Tetragonal MgCdHg2Te4 from first principles

MgCdHg2Te4 was modelled from MgCdZn2O4 (I-4m2; itself made from ZnO by substitution) by replacing O by Te, then replacing Zn by Hg.

Method
Structure relaxed by r2SCAN in the program VASP. Also run on that structure: the hybrid HSE06 (VASP). Relaxed separately: PBEsol (VASP).

Computing times, on virtual CPUs of a shared Intel Xeon server
Method | k-points | One run
r2SCAN (VASP) | 9×9×9 | not given
r2SCAN (GPAW) | 9×9×9 | 6.2 min on 8 CPUs
PBEsol (VASP) | 9×9×9 | not given
HSE06 (VASP) | 8×8×8 | not given
One run is the wall time to compute the 8-atom cell from scratch, at fixed geometry with those k-points, plus any analysis of its bands, orbitals and charges, which differs between methods. HSE06 (VASP) takes its exact exchange from every second k-point along each axis.

A machine-learned potential finds that this structure, once disturbed, distorts and gains at least 72 meV per atom. HSE06 tends to make a metal's bands too wide and its moments too large, so a GGA is often nearer to measurement. The density of states is a broadened average over interpolated bands, and can be 20% or more from the value at the Fermi level itself.

Structure
The crystal is tetragonal (I-4m2). Its primitive cell in JSON:
{"lattice_angstrom": [[-2.9883, 2.9883, 6.3238], [2.9883, -2.9883, 6.3238], [2.9883, 2.9883, -6.3238]], "species": ["Te", "Te", "Te", "Te", "Mg", "Hg", "Hg", "Cd"], "fractional": [[0.7642, 0.7642, 0.0], [0.2358, 0.2358, 0.0], [0.5081, 0.0081, 0.5], [0.9919, 0.4919, 0.5], [0.0, 0.0, 0.0], [0.5, 0.5, 0.0], [0.25, 0.75, 0.5], [0.75, 0.25, 0.5]]}

Properties
Property | Method and value
Formation energy (eV/atom) | r2SCAN gives −0.352, PBEsol gives −0.282
Volume per atom (Å³) | r2SCAN gives 28.24, PBEsol gives 27.06
Density of states at E_F (states/eV per atom) | r2SCAN gives 0.42, HSE06 gives 0.28, PBEsol gives 0.47

It has no band gap in r2SCAN, and the states at the Fermi level are mainly Te p. It has none in HSE06 either.

Stability
At 0 K, the machine-learned potential MACE-MPA-0 finds it unstable, with imaginary vibration in a supercell of 64 atoms (down to 68i cm⁻¹).